Crystal record: In4B3P7 (Cm)

In4B3P7 was derived from Ga4B3P7 (Cm; itself made from GaP by substitution) by replacing Ga by In.

Method
Structure relaxed by PBE in the program VASP. Also run on that structure: the hybrid HSE06 (VASP) and MS2 (GPAW). Relaxed separately: the machine-learned potential PET-OMat-S+D3(BJ).

Computing times, on virtual CPUs of a shared server
Method | k-points | One run
PBE (VASP) | 7×7×3 | not given
MS2 (GPAW) | 7×7×3 | 12 min on 8 CPUs
HSE06 (VASP) | 4×4×2 | not given
PET-OMat-S+D3(BJ) | n/a | under 1 s on 1 CPU
One run is the wall time to compute the 14-atom cell from scratch, at fixed geometry with those k-points, plus any analysis of its bands, orbitals and charges, which differs between methods.

The HSE06 k-mesh misses a band edge, which was reached by a step of 0.09 eV along the PBE bands. The formation energy's elemental references include orthorhombic P.

Structure
The crystal is monoclinic (Cm). Its primitive cell in POSCAR format:
In4B3P7
1.0
0 -3.693 0
3.2261 1.8465 7.776
-9.2912 0 -0.05
B P In
3 7 4
Direct
0.1593 0.3185 0.449
0.8393 0.6786 0.5819
0.279 0.5581 0.8265
0.3942 0.7883 0.5466
0.1598 0.3196 0.6618
0.8352 0.6704 0.7941
0.5727 0.1454 0.9614
0.2956 0.5912 0.0535
0.0355 0.0709 0.3037
0.7189 0.4378 0.4233
0.9881 0.9762 0.006
0.7251 0.4501 0.1489
0.434 0.868 0.3036
0.5634 0.1268 0.6896

In has 4 P at 2.46 to 2.64 Å; B has 4 P at 1.97 to 2.16 Å.

Stability
At 0 K, PET-OMat-S+D3(BJ) finds no imaginary vibration in a supercell of 28 atoms.

Properties
Band gap (eV): PBE gives 0.16, HSE06 gives 0.86, MS2 gives 0.54
Formation energy (eV/atom): PBE gives −0.025, PET-OMat-S+D3(BJ) gives −0.036
Volume per atom (Å³): PBE gives 19.02, PET-OMat-S+D3(BJ) gives 18.37
Bulk modulus (GPa): PET-OMat-S+D3(BJ) gives 91

The PBE gap is so narrow that the bands may be crossed or inverted.